Crystal record: V2SnO6 (Cm)

V2SnO6 was built from MnO2 (C2/m) by replacing Mn by Sn, then replacing 66.7% of the Sn by V in an ordered pattern.

The DFT code relaxed the cell in r2SCAN, with the DFT code's soft PAW datasets, plane waves to 500 eV, Gaussian smearing of 0.1 eV. A copy was also relaxed with the hybrid HSE06 and PBEsol.

Computing times, on virtual CPUs of a shared AMD EPYC server
Method | k-points | One run
r2SCAN | 10×7×10 | 4.4 min on 1 CPU
PBEsol | 10×7×10 | 3.6 min on 1 CPU
HSE06 | 10×7×10 | 93 s on 16 CPUs
One run is the wall time to compute the 9-atom cell from scratch, at fixed geometry with those k-points, plus any analysis of its bands, orbitals and charges, which differs between methods.

Bulk V2SnO6 was computed with parallel spins. At its relaxed geometry under PBEsol, one antiparallel start ends about 80 meV per magnetic atom higher, and no other order was tried.

The crystal is monoclinic (Cm). Its primitive cell in JSON:
{"lattice_angstrom": [[0.0, 3.0475, 0.0], [-0.2712, 0.0, 4.6442], [7.105, -1.5238, -0.1552]], "species": ["O", "O", "O", "O", "O", "O", "V", "V", "Sn"], "fractional": [[0.0958, 0.3055, 0.1916], [0.9113, 0.6881, 0.8226], [0.2214, 0.7087, 0.4429], [0.7629, 0.2908, 0.5258], [0.4409, 0.1632, 0.8818], [0.567, 0.8089, 0.134], [0.005, 0.016, 0.0101], [0.6532, 0.554, 0.3064], [0.3424, 0.4648, 0.6848]]}

Band gap (eV): r2SCAN gives 0.28, HSE06 gives 2.20, PBEsol gives 0.00
Formation energy (eV/atom): r2SCAN gives −2.278, HSE06 gives −2.203, PBEsol gives −2.088
Spin moment per atom (μB): r2SCAN gives 0.22, HSE06 gives 0.22, PBEsol gives 0.22
Volume per atom (Å³): r2SCAN gives 11.16, HSE06 gives 11.09, PBEsol gives 11.13

The r2SCAN gap is so narrow that the bands may be crossed or inverted. PBEsol+DMFT in the program w2dynamics has no result, as its self-consistent loop didn't settle.

At 0 K, r2SCAN finds a vibration that is very soft or unstable.